Relaxed structures: Ga5As4Sb

Films of Ga5As4Sb were cut with (010) or (100) faces. Each has the bulk's composition, and bare surfaces. Indices refer to the conventional cell of the ordered crystal (Imm2). On the cubic axes of the simpler crystal in which As and Sb aren't told apart, (010) is of the type {110} and (100) is of the type {110}. The in-plane lattice was held at the bulk's, and all atoms relaxed.

The (010) surface of Ga5As4Sb (Imm2), 10.2 Å film, relaxed in PBEsol (GPAW):
10
Lattice="4.0899 0 0 0 5.7624 0 0 0 21.2895" pbc="T T F"
As 0 4.372 6.282
Ga 2.045 3.231 7.036
Ga 0 5.661 8.398
As 2.045 1.306 8.548
Ga 2.045 2.629 10.645
Sb 0 4.246 10.645
As 2.045 1.306 12.742
Ga 0 5.661 12.892
Ga 2.045 3.231 14.253
As 0 4.372 15.008
